Relaxed structures from a DFT study of Rh on Mg's site in MgO (Fm-3m)

They can include metastable forms and reference structures, such as a clean host or a free molecule. Learned potentials proposed many of the starting structures, and made any amorphous part.

A periodic cell (Mg38O39Rh, charge +1), relaxed in r2SCAN:
78
Lattice="-6.306 4.204 6.306 -6.306 -6.306 4.204 6.306 4.204 6.306" pbc="T T T"
O -2.095 -2.099 2.09
Mg -2.12 -0.002 2.115
O 0.001 -0.003 2.086
Mg -4.185 -4.189 4.2
O -4.209 -2.104 4.2
Mg -2.102 -2.103 4.196
Mg -4.201 0.001 4.202
O -2.095 -0.001 4.199
Mg 0.001 -0.001 4.233
O -4.208 2.107 4.205
Mg -2.1 2.1 4.201
O 0.001 2.091 4.2
Mg 2.103 2.1 4.201
Mg -6.305 -4.193 6.319
O -4.209 -4.213 6.296
O -6.305 -2.116 6.295
Mg -4.202 -2.107 6.301
O -2.096 -2.104 6.302
Mg -6.305 -0.04 6.305
O -4.209 -0.001 6.302
Mg -2.103 -0.003 6.304
O 0.001 -0.008 6.311
O -6.305 2.107 6.303
Mg -4.184 2.083 6.3
O -2.101 2.105 6.304
Mg 0.001 2.1 6.306
O 2.103 2.105 6.304
O -4.21 4.202 6.303
Mg -2.064 4.202 6.303
Mg 2.066 4.202 6.302
O 4.211 4.202 6.302
O -8.408 -2.107 8.409
Mg -6.305 -2.108 8.404
O -4.202 -2.106 8.409
Mg -2.119 -2.103 8.386
Mg -8.407 -0.004 8.404
O -6.305 -0.003 8.396
Mg -4.204 -0.003 8.403
O -2.096 -0.007 8.41
Mg 0.001 0.015 8.389
Mg -6.304 2.082 8.419
O -4.208 2.106 8.396
Mg -2.1 2.102 8.404
O 0.001 2.101 8.414
Mg 2.103 2.102 8.404
Mg -4.184 4.202 8.421
O -2.101 4.205 8.4
Mg 0.001 4.206 8.405
O 2.103 4.204 8.4
O -6.305 -2.103 10.507
O -8.407 -0.007 10.504
Mg -6.305 -0.001 10.504
O -4.203 -0.007 10.503
Mg -2.12 0.015 10.506
O 0.001 -0.008 10.506
O -6.305 2.107 10.494
Mg -4.202 2.101 10.502
O -2.096 2.101 10.505
Mg 0.001 2.138 10.504
O -4.208 4.203 10.506
Mg -2.102 4.206 10.508
O 0.001 4.214 10.514
O -2.095 6.312 10.511
Mg 0.001 6.291 10.489
Mg -8.407 -0.001 12.607
O -6.305 0.007 12.608
Mg -4.203 -0.002 12.605
O -2.095 -0.009 12.602
Mg -6.305 2.099 12.57
O -4.209 2.1 12.607
Mg -2.102 2.097 12.607
Mg -4.202 4.201 12.611
O -2.095 4.202 12.609
Mg -2.12 6.287 12.607
O -6.305 2.1 14.714
Mg -4.185 2.1 14.693
O -4.208 4.197 14.717
Rh -6.306 2.102 16.801

A periodic cell (Mg38O39Rh, charge -1, atomic moments summing to 2 μB), relaxed in r2SCAN:
78
Lattice="-6.306 4.204 6.306 -6.306 -6.306 4.204 6.306 4.204 6.306" pbc="T T T"
O -2.101 -2.101 2.093
Mg -2.087 0 2.081
O 0.001 -0.002 2.285
Mg -4.219 -4.222 4.198
O -4.189 -2.089 4.194
Mg -2.103 -2.098 4.193
Mg -4.2 0.006 4.206
O -2.114 0.003 4.214
Mg 0.001 0.006 4.246
O -4.203 2.106 4.202
Mg -2.098 2.099 4.204
O 0.001 2.114 4.216
Mg 2.1 2.099 4.204
Mg -6.304 -4.226 6.284
O -4.203 -4.211 6.299
O -6.306 -2.101 6.307
Mg -4.2 -2.112 6.295
O -2.114 -2.109 6.287
Mg -6.305 -0.048 6.309
O -4.191 -0.017 6.307
Mg -2.104 -0.008 6.309
O 0.001 0.004 6.298
O -6.305 1.913 6.302
Mg -4.218 2.117 6.303
O -2.086 2.086 6.307
Mg 0.001 2.09 6.311
O 2.087 2.086 6.307
O 4.014 4.202 6.301
O -8.392 -2.109 8.389
Mg -6.306 -2.113 8.394
O -4.22 -2.109 8.388
Mg -2.087 -2.105 8.42
Mg -8.402 -0.006 8.402
O -6.304 -0.019 8.417
Mg -4.205 -0.007 8.403
O -2.099 -0.004 8.408
Mg 0.002 -0.02 8.423
Mg -6.306 2.118 8.384
O -4.204 2.102 8.398
Mg -2.098 2.105 8.405
O 0.001 2.118 8.39
Mg 2.099 2.104 8.404
Mg -4.218 4.203 8.387
O -2.085 4.207 8.419
Mg 0.001 4.212 8.413
O 2.087 4.207 8.419
O -10.317 -2.104 10.506
Mg -8.357 -2.104 10.506
O -6.304 -2.104 10.505
Mg -4.252 -2.104 10.506
O -8.393 0.013 10.5
Mg -6.306 0.008 10.497
O -4.22 0.013 10.5
Mg -2.088 -0.018 10.504
O 0 0.185 10.505
O -6.303 2.094 10.509
Mg -4.198 2.107 10.498
O -2.112 2.115 10.5
Mg 0.002 2.146 10.498
O -4.191 4.208 10.521
Mg -2.105 4.21 10.512
O 0.001 4.199 10.5
O -2.1 6.309 10.508
Mg 0.001 6.324 10.523
Mg -8.403 -0.001 12.603
O -6.304 -0.016 12.591
Mg -4.205 -0.001 12.603
O -2.1 -0.007 12.605
Mg -6.306 2.093 12.561
O -4.191 2.095 12.593
Mg -2.105 2.093 12.601
Mg -4.199 4.196 12.615
O -2.113 4.187 12.613
Mg -2.087 6.321 12.609
O -6.305 2.1 14.522
Mg -4.218 2.099 14.726
O -4.202 4.199 14.715
Rh -6.305 2.1 16.811

A periodic cell (Mg38O39Rh, charge -3), relaxed in r2SCAN:
78
Lattice="-6.306 4.204 6.306 -6.306 -6.306 4.204 6.306 4.204 6.306" pbc="T T T"
Mg -2.018 -0.002 2.003
O -2.115 -2.127 2.101
O -0.008 -0.136 2.408
Mg -4.264 -4.272 4.198
Mg -2.119 -2.097 4.183
O -4.18 -2.047 4.192
Mg -4.18 0.016 4.196
O -2.122 0.002 4.234
O -4.206 2.082 4.202
Mg -2.108 2.097 4.204
O -0.008 2.11 4.21
Mg 2.092 2.097 4.204
Mg -0.009 -0.008 4.287
Mg -6.314 -4.277 6.243
O -4.182 -4.195 6.33
Mg -4.212 -2.115 6.292
O -2.136 -2.114 6.27
O -6.314 -2.043 6.321
Mg -6.314 0.005 6.324
O -4.212 -0.005 6.306
Mg -2.115 -0.028 6.317
O -0.008 -0.025 6.31
O -6.315 2.005 6.313
O -2.049 2.042 6.303
O 2.033 2.042 6.303
Mg -4.228 2.114 6.308
Mg -0.007 2.06 6.314
O -3.897 4.058 6.303
O 3.881 4.057 6.303
Mg -2.021 4.18 6.299
Mg 2.004 4.181 6.299
Mg -4.303 4.202 8.31
O -8.378 -2.107 8.377
Mg -6.313 -2.118 8.366
O -4.25 -2.107 8.377
Mg -8.422 -0.018 8.407
O -6.314 -0.007 8.42
Mg -4.206 -0.018 8.407
O -2.141 0.007 8.38
Mg -6.314 2.124 8.384
O -4.207 2.077 8.407
Mg -2.104 2.102 8.406
Mg 2.089 2.102 8.407
O -0.008 2.158 8.371
O -2.076 4.205 8.427
Mg -0.007 4.217 8.409
O 2.062 4.205 8.427
Mg -2.021 -2.113 8.498
Mg -0.008 -0.075 8.462
O -6.314 -2.111 10.483
Rh -0.008 -1.571 10.504
Mg -2.057 -0.068 10.504
O -8.403 0.003 10.497
Mg -6.314 -0.001 10.491
O -4.224 0.003 10.497
O -0.007 0.437 10.507
O -6.314 2.046 10.535
Mg -4.203 2.107 10.49
O -2.141 2.156 10.498
Mg -0.007 2.257 10.503
O -4.2 4.206 10.54
Mg -2.142 4.22 10.502
O -0.008 4.239 10.512
O -2.117 6.285 10.508
Mg -0.009 6.322 10.541
O -6.314 -0.063 12.548
Mg -6.314 2.054 12.529
Mg -8.416 -0.004 12.606
Mg -4.212 -0.003 12.606
O -2.139 0.009 12.636
O -4.186 2.09 12.576
Mg -2.11 2.089 12.598
Mg -4.207 4.176 12.623
O -2.11 4.199 12.612
Mg -2.095 6.318 12.614
O -6.314 1.948 14.405
O -4.18 4.21 14.685
Mg -4.301 2.091 14.803

A periodic cell (Mg38O39Rh, charge -2, atomic moments summing to 1.1 μB), relaxed in r2SCAN:
78
Lattice="-6.306 4.204 6.306 -6.306 -6.306 4.204 6.306 4.204 6.306" pbc="T T T"
Mg -2.086 -0.002 2.017
O -2.113 -2.101 2.088
O -0.002 -0.005 2.31
Rh -6.307 -6.282 4.221
Mg -4.223 -4.284 4.192
O -4.19 -2.092 4.191
Mg -2.11 -2.092 4.184
Mg -4.202 0.01 4.207
O -2.121 0 4.21
Mg -0.002 0.002 4.245
O -4.199 2.105 4.197
Mg -2.097 2.094 4.196
O -0.004 2.11 4.207
Mg 2.09 2.092 4.197
Mg -6.309 -4.254 6.252
O -4.198 -4.214 6.293
O -6.31 -2.103 6.289
Mg -4.204 -2.117 6.283
O -2.12 -2.111 6.286
Mg -6.309 -0.044 6.302
O -4.193 -0.013 6.3
Mg -2.111 -0.018 6.312
O -0.004 -0.014 6.298
O -6.308 1.904 6.297
O -2.054 2.056 6.303
Mg 0 2.058 6.309
O 2.052 2.056 6.304
Mg -4.219 2.169 6.298
O -3.821 4.19 6.286
Mg 1.964 4.199 6.297
O 3.816 4.189 6.287
Mg -4.224 4.202 8.32
O -8.36 -2.11 8.355
Mg -6.307 -2.118 8.359
O -4.254 -2.112 8.357
Mg -8.403 -0.004 8.394
O -6.308 -0.013 8.408
Mg -4.213 -0.006 8.394
O -2.112 -0.009 8.407
Mg -0.002 -0.05 8.445
Mg -6.309 2.146 8.355
O -4.199 2.101 8.393
Mg -2.098 2.098 8.404
O -0.004 2.112 8.389
Mg 2.091 2.1 8.405
O -2.058 4.205 8.437
Mg -0.002 4.213 8.437
O 2.055 4.207 8.437
Mg -2.09 -2.11 8.47
Mg -8.273 -2.107 10.499
O -6.307 -2.106 10.5
Mg -2.087 -0.083 10.499
O -8.364 0.035 10.495
Mg -6.308 0.034 10.489
O -4.252 0.033 10.495
O -0.002 0.212 10.497
O -6.308 2.104 10.505
Mg -4.201 2.11 10.489
O -2.12 2.11 10.496
Mg -0.002 2.149 10.496
O -4.19 4.202 10.513
Mg -2.111 4.211 10.514
O -0.003 4.204 10.508
O -2.113 6.306 10.504
Mg -0.003 6.35 10.547
Mg -8.404 -0.001 12.601
O -6.309 -0.014 12.592
Mg -4.214 0.001 12.601
O -2.114 -0.01 12.598
Mg -6.308 2.091 12.563
O -4.191 2.094 12.592
Mg -2.109 2.086 12.587
Mg -4.202 4.187 12.614
O -2.119 4.19 12.607
Mg -2.09 6.373 12.605
O -6.308 2.095 14.507
O -4.198 4.196 14.71
Mg -4.22 2.096 14.775

A periodic cell (Mg38O39Rh, atomic moments summing to 1 μB), relaxed in r2SCAN:
78
Lattice="-6.306 4.204 6.306 -6.306 -6.306 4.204 6.306 4.204 6.306" pbc="T T T"
O -2.094 -2.099 2.086
Mg -2.101 0.003 2.098
O 0.001 0.001 2.135
Mg -4.221 -4.179 4.195
O -4.183 -2.079 4.19
Mg -2.096 -2.1 4.191
Mg -4.194 0.003 4.198
O -2.093 0.005 4.197
Mg 0.002 0.006 4.218
O -4.205 2.104 4.199
Mg -2.097 2.102 4.198
O 0.002 2.104 4.199
Mg 2.102 2.102 4.198
Mg -6.303 -4.185 6.281
O -4.203 -4.205 6.294
O -6.304 -2.097 6.311
Mg -4.195 -2.104 6.294
O -2.093 -2.106 6.299
Mg -6.304 -0.059 6.306
O -4.183 -0.021 6.301
Mg -2.096 -0.002 6.303
O 0.002 0.001 6.306
O -6.305 1.911 6.295
Mg -4.221 2.079 6.298
O -2.105 2.102 6.298
Mg 0.002 2.104 6.303
O 2.107 2.103 6.299
O -8.413 -2.108 8.403
Mg -6.304 -2.107 8.403
O -4.197 -2.109 8.402
Mg -2.101 -2.104 8.398
Mg -8.405 -0.005 8.401
O -6.302 -0.022 8.415
Mg -4.2 -0.007 8.402
O -2.093 -0.002 8.406
Mg 0.003 0.023 8.42
Mg -6.304 2.081 8.378
O -4.207 2.104 8.392
Mg -2.101 2.109 8.397
O 0.002 2.126 8.384
Mg 2.105 2.109 8.396
Mg -4.203 4.205 8.403
O -2.107 4.211 8.396
Mg 0.001 4.212 8.393
O 2.108 4.211 8.396
O -10.465 -2.101 10.502
Mg -8.381 -2.101 10.502
O -6.302 -2.1 10.499
Mg -4.224 -2.101 10.5
O -2.14 -2.101 10.503
O -8.412 0 10.499
Mg -6.306 0.002 10.497
O -4.199 0.001 10.501
Mg -2.083 0.023 10.5
O 0.001 0.192 10.502
O -6.303 2.106 10.492
Mg -4.205 2.105 10.496
O -2.119 2.123 10.497
Mg 0.002 2.162 10.493
O -4.21 4.209 10.502
Mg -2.108 4.205 10.504
O 0.002 4.2 10.485
O -2.097 6.307 10.504
Mg 0.002 6.288 10.517
Mg -8.402 0.001 12.6
O -6.302 0.001 12.6
Mg -4.203 0.001 12.601
O -2.097 0 12.598
Mg -6.304 2.1 12.579
O -4.209 2.098 12.603
Mg -2.106 2.102 12.6
Mg -4.205 4.203 12.608
O -2.119 4.184 12.607
Mg -2.083 6.284 12.604
O -6.304 2.103 14.661
Mg -4.202 2.101 14.702
O -4.206 4.202 14.713
Rh -6.304 2.101 16.807

A periodic cell (Mg38O39Rh, charge +2, atomic moments summing to 1 μB), relaxed in r2SCAN:
78
Lattice="-6.306 4.204 6.306 -6.306 -6.306 4.204 6.306 4.204 6.306" pbc="T T T"
O 0.001 0 2.006
O -2.09 -2.094 2.088
Mg -2.144 -0.001 2.119
Mg -4.161 -4.185 4.199
O -4.213 -2.11 4.2
Mg -2.103 -2.101 4.197
Mg -4.201 0 4.203
O -2.09 -0.002 4.193
O -4.214 2.11 4.21
Mg -2.099 2.099 4.201
O 0.001 2.083 4.194
Mg 2.101 2.099 4.201
Mg 0.001 0.003 4.254
Mg -6.305 -4.168 6.342
O -4.214 -4.216 6.292
O -6.305 -2.121 6.284
Mg -4.201 -2.107 6.298
O -2.09 -2.104 6.308
Mg -6.305 -0.055 6.307
O -4.214 0.004 6.301
Mg -2.103 -0.005 6.304
O 0.001 -0.02 6.32
Mg -4.16 2.078 6.302
O -2.097 2.104 6.305
Mg 0.002 2.1 6.303
O 2.1 2.104 6.304
O -6.305 2.191 6.302
O -4.232 4.202 6.303
Mg -2.054 4.202 6.302
O 0.001 4.202 6.302
Mg 2.056 4.202 6.302
O 4.233 4.202 6.302
O -8.403 -2.107 8.408
Mg -6.304 -2.105 8.403
O -4.206 -2.107 8.408
Mg -2.142 -2.105 8.383
Mg -8.405 -0.003 8.402
O -6.305 0.003 8.386
Mg -4.205 -0.003 8.402
O -2.09 -0.012 8.413
Mg 0.001 0.038 8.368
Mg -6.305 2.059 8.44
O -4.215 2.111 8.394
Mg -2.099 2.102 8.405
O 0.001 2.094 8.421
Mg 2.101 2.102 8.405
Mg -4.16 4.203 8.426
O -2.097 4.205 8.4
Mg 0.001 4.202 8.404
O 2.099 4.206 8.4
O 0.002 -0.091 10.506
O -8.404 -0.006 10.503
Mg -6.305 -0.002 10.505
O -4.207 -0.006 10.503
Mg -2.143 0.02 10.504
O -6.305 2.118 10.486
Mg -4.2 2.103 10.504
O -2.09 2.094 10.506
Mg 0.001 2.155 10.501
O -4.214 4.202 10.5
Mg -2.103 4.205 10.509
O 0.001 4.22 10.523
O -2.09 6.314 10.515
Mg 0.001 6.267 10.465
Mg -8.405 -0.001 12.606
O -6.305 0.015 12.613
Mg -4.205 -0.001 12.606
O -2.09 -0.012 12.597
Mg -6.305 2.095 12.553
O -4.213 2.1 12.614
Mg -2.103 2.098 12.604
Mg -4.201 4.199 12.61
O -2.09 4.209 12.607
Mg -2.143 6.284 12.608
Mg -4.161 2.1 14.689
O -4.214 4.193 14.719
O -6.305 2.098 14.798
Rh -6.306 2.101 16.807

A periodic cell (Mg79O80Rh, charge +1), relaxed in r2SCAN:
160
Lattice="-4.204 8.408 8.408 -8.408 8.408 -4.204 -4.204 -8.408 8.408" pbc="T T T"
O -4.204 4.204 -2.103
Mg -8.408 6.288 -2.085
O -6.315 6.314 -2.112
O -8.408 8.408 -2.12
O -4.201 2.094 -0.001
Mg -2.12 2.12 -0.001
Mg -8.409 4.201 0.002
O -6.308 4.205 -0.003
Mg -4.207 4.206 -0.001
O -8.408 6.313 -0.004
Mg -6.305 6.304 0.002
O -10.502 8.408 -0.004
Mg -8.409 8.408 0.035
Mg -6.306 0 2.101
O -4.199 0 2.093
Mg -2.119 0 2.119
O -10.518 2.094 2.11
Mg -8.405 2.104 2.1
O -6.306 2.101 2.101
Mg -4.207 2.104 2.103
O -2.094 2.094 2.093
Mg -10.508 4.207 2.1
O -8.41 4.203 2.103
Mg -6.306 4.204 2.101
O -4.202 4.203 2.099
O -10.509 6.306 2.102
Mg -8.408 6.304 2.106
O -6.306 6.306 2.101
Mg -10.511 8.408 2.107
O -8.406 8.408 2.107
Mg -6.306 8.408 2.101
O -10.509 10.51 2.102
Mg -8.408 10.512 2.106
Mg -10.508 12.608 2.1
O -2.102 -4.204 4.203
Mg -6.301 -2.104 4.203
O -4.2 -2.102 4.201
Mg -2.103 -2.104 4.207
O -10.526 0 4.204
Mg -8.372 0 4.204
O -6.299 0 4.202
Mg -4.204 0 4.206
Mg -10.492 2.12 4.203
O -8.411 2.094 4.203
Mg -6.301 2.104 4.203
O -4.2 2.101 4.201
Mg -2.103 2.104 4.207
O -10.517 4.2 4.204
Mg -8.405 4.206 4.204
O -6.304 4.205 4.205
Mg -4.204 4.201 4.2
O -2.102 4.204 4.203
Mg -10.508 6.31 4.204
O -8.406 6.306 4.208
Mg -6.307 6.304 4.2
O -4.204 6.313 4.206
O -10.508 8.408 4.206
Mg -8.411 8.408 4.203
O -6.298 8.408 4.208
Mg -10.508 10.506 4.204
O -8.406 10.509 4.208
O -10.517 12.615 4.204
Mg -6.307 -4.201 6.303
O -4.203 -4.208 6.313
Mg -8.405 -2.104 6.306
O -6.305 -2.102 6.304
Mg -4.203 -2.098 6.304
Mg -10.492 0 6.323
O -8.411 0 6.297
Mg -6.3 0 6.307
O -4.201 0 6.304
Mg -12.612 2.12 6.323
O -10.519 2.094 6.297
Mg -8.405 2.104 6.306
O -6.305 2.102 6.304
Mg -4.203 2.098 6.304
O -12.613 4.2 6.298
Mg -10.509 4.207 6.307
O -8.408 4.204 6.306
Mg -6.307 4.2 6.304
O -4.203 4.207 6.313
Mg -12.613 6.31 6.307
O -10.511 6.306 6.306
Mg -8.412 6.304 6.305
O -6.298 6.314 6.313
Mg -4.204 6.288 6.287
O -12.615 8.408 6.307
Mg -10.515 8.408 6.304
O -8.405 8.408 6.313
Mg -6.324 8.408 6.288
Mg -12.613 10.506 6.307
O -10.511 10.51 6.306
Mg -8.412 10.512 6.305
O -12.613 12.615 6.298
Mg -10.509 12.608 6.307
O -4.204 -6.322 8.408
O -6.299 -4.208 8.406
Mg -4.204 -4.168 8.407
O -8.41 -2.102 8.403
Mg -6.308 -2.098 8.406
O -4.204 -2.097 8.407
O -10.519 0 8.403
Mg -8.406 0 8.407
O -6.308 0 8.404
Mg -4.204 0 8.407
O -12.612 2.094 8.405
Mg -10.509 2.104 8.41
O -8.41 2.101 8.403
Mg -6.308 2.098 8.406
O -4.204 2.096 8.407
Mg -12.613 4.206 8.411
O -10.512 4.203 8.405
Mg -8.411 4.201 8.407
O -6.299 4.207 8.406
Mg -4.204 4.167 8.407
O -12.616 6.306 8.409
Mg -10.515 6.304 8.407
O -8.405 6.313 8.407
Mg -6.324 6.288 8.407
O -4.204 6.322 8.408
Mg -12.612 8.408 8.405
O -10.517 8.408 8.409
Mg -8.444 8.408 8.407
O -6.29 8.408 8.408
Rh -4.204 8.408 8.406
O -12.616 10.509 8.409
Mg -10.515 10.512 8.407
Mg -6.308 -4.201 10.51
Mg -8.408 -2.104 10.505
O -6.307 -2.102 10.508
O -8.409 0 10.502
Mg -6.304 0 10.504
O -10.51 2.101 10.509
Mg -8.408 2.104 10.505
O -6.307 2.102 10.508
O -12.614 4.205 10.511
Mg -10.51 4.204 10.509
O -8.406 4.205 10.508
Mg -6.308 4.2 10.51
O -14.722 6.314 10.518
Mg -12.609 6.304 10.508
O -10.51 6.306 10.509
Mg -8.411 6.304 10.511
O -6.298 6.314 10.501
Mg -14.697 8.408 10.491
O -12.617 8.408 10.518
Mg -6.305 -2.104 12.608
Mg -8.407 0 12.575
O -6.314 0 12.614
Mg -10.511 2.104 12.608
O -8.408 2.094 12.614
Mg -6.305 2.104 12.608
Mg -12.609 4.201 12.612
O -10.508 4.203 12.613
Mg -8.408 4.206 12.608
Mg -14.696 6.288 12.611
O -12.615 6.313 12.611
O -8.408 0 14.728
O -10.502 2.094 14.721
Mg -8.408 2.12 14.695

A periodic cell (Mg79O80Rh, charge +3, atomic moments summing to 1.9 μB), relaxed in r2SCAN:
160
Lattice="-4.204 8.408 8.408 -8.408 8.408 -4.204 -4.204 -8.408 8.408" pbc="T T T"
O -8.408 8.401 -2.241
O -4.204 4.203 -2.102
Mg -8.409 6.24 -2.052
O -6.33 6.327 -2.122
O -4.199 2.086 -0.002
Mg -2.149 2.148 0.001
Mg -8.409 4.193 0.01
O -6.312 4.206 -0.005
Mg -4.213 4.211 -0.002
O -8.41 6.326 -0.01
Mg -6.304 6.3 0.009
O -10.484 8.407 -0.014
Mg -8.409 8.407 0.09
Mg -6.306 -0.001 2.102
O -4.196 -0.001 2.081
Mg -2.163 0.001 2.146
O -10.533 2.079 2.12
Mg -8.396 2.107 2.101
O -6.306 2.1 2.102
Mg -4.216 2.108 2.103
O -2.077 2.081 2.084
Mg -10.504 4.217 2.101
O -8.413 4.201 2.105
Mg -6.306 4.204 2.102
O -4.2 4.202 2.097
O -10.507 6.306 2.102
Mg -8.408 6.301 2.117
O -6.307 6.308 2.102
Mg -10.515 8.407 2.117
O -8.404 8.407 2.122
Mg -6.306 8.407 2.102
O -10.507 10.508 2.102
Mg -8.408 10.514 2.117
Mg -10.504 12.598 2.1
O -2.102 -4.205 4.204
Mg -6.294 -2.107 4.203
O -4.193 -2.101 4.196
Mg -2.106 -2.106 4.215
O -10.594 -0.001 4.204
Mg -8.33 -0.001 4.204
O -6.289 0 4.2
Mg -4.207 -0.001 4.211
Mg -10.463 2.148 4.206
O -8.413 2.085 4.206
Mg -6.294 2.106 4.204
O -4.193 2.099 4.197
Mg -2.106 2.106 4.214
O -10.529 4.199 4.206
Mg -8.4 4.21 4.205
O -6.3 4.206 4.208
Mg -4.203 4.193 4.193
O -2.102 4.203 4.204
Mg -10.505 6.32 4.207
O -8.401 6.307 4.216
Mg -6.308 6.3 4.195
O -4.203 6.327 4.213
O -10.506 8.407 4.212
Mg -8.417 8.407 4.204
O -6.281 8.407 4.22
Mg -10.505 10.495 4.206
O -8.401 10.507 4.216
O -10.529 12.615 4.206
O -12.612 14.806 4.208
Mg -6.309 -4.191 6.302
O -4.201 -4.207 6.324
Mg -8.396 -2.108 6.308
O -6.304 -2.102 6.302
Mg -4.202 -2.086 6.301
Mg -10.451 0.001 6.35
O -8.414 0 6.282
Mg -6.292 -0.001 6.31
O -4.196 -0.001 6.3
O -10.536 2.081 6.288
Mg -8.396 2.107 6.309
O -6.304 2.101 6.303
Mg -4.202 2.086 6.301
O -12.615 4.201 6.286
Mg -10.507 4.216 6.311
O -8.408 4.203 6.306
Mg -6.31 4.191 6.301
O -4.201 4.205 6.325
Mg -4.204 6.242 6.256
Mg -12.615 6.321 6.311
O -10.512 6.305 6.309
Mg -8.42 6.299 6.303
O -6.28 6.326 6.324
O -12.621 8.407 6.312
Mg -10.524 8.407 6.302
O -8.402 8.407 6.329
Mg -6.366 8.405 6.262
Mg -12.615 10.492 6.311
O -10.513 10.508 6.309
Mg -8.421 10.514 6.303
O -12.615 12.613 6.287
Mg -10.507 12.597 6.31
Mg -12.613 2.165 6.355
O -4.204 -6.399 8.403
O -6.288 -4.209 8.405
Mg -4.204 -4.12 8.408
O -8.416 -2.101 8.396
Mg -6.311 -2.088 8.405
O -4.204 -2.088 8.408
O -10.536 -0.001 8.391
Mg -8.4 -0.001 8.406
O -6.311 -0.001 8.399
Mg -4.204 -0.001 8.408
O -12.614 2.079 8.398
Mg -10.508 2.107 8.416
O -8.416 2.1 8.396
Mg -6.311 2.087 8.405
O -4.204 2.086 8.408
Mg -4.204 4.118 8.408
Mg -12.613 4.213 8.418
O -10.516 4.2 8.404
Mg -8.417 4.196 8.406
O -6.287 4.207 8.405
O -12.624 6.307 8.414
Mg -10.522 6.301 8.408
O -8.403 6.321 8.406
Mg -6.353 6.258 8.405
Mg -12.61 8.407 8.4
O -10.528 8.407 8.411
Mg -8.487 8.408 8.408
O -6.223 8.407 8.407
Rh -4.206 8.408 8.406
O -12.624 10.508 8.415
Mg -10.522 10.513 8.408
Mg -6.313 -4.192 10.511
Mg -8.409 -2.107 10.495
O -6.31 -2.102 10.509
O -8.412 -0.001 10.489
Mg -6.301 -0.001 10.494
O -10.51 2.098 10.509
Mg -8.409 2.106 10.495
O -6.31 2.1 10.509
O -12.617 4.204 10.514
Mg -10.51 4.202 10.509
O -8.403 4.205 10.506
Mg -6.313 4.189 10.51
O -14.739 6.326 10.528
Mg -12.601 6.299 10.508
O -10.51 6.306 10.51
Mg -8.42 6.299 10.51
O -6.283 6.327 10.491
Mg -14.653 8.405 10.465
O -12.621 8.407 10.53
Mg -8.408 -0.001 12.521
Mg -6.303 -2.108 12.601
O -6.333 -0.001 12.625
Mg -10.512 2.106 12.601
O -8.406 2.08 12.621
Mg -6.302 2.104 12.6
Mg -12.604 4.195 12.613
O -10.504 4.2 12.616
Mg -8.407 4.214 12.601
Mg -14.667 6.258 12.61
O -12.617 6.321 12.613
O -10.487 2.08 14.733
Mg -8.408 2.166 14.663
O -8.408 0.005 14.852
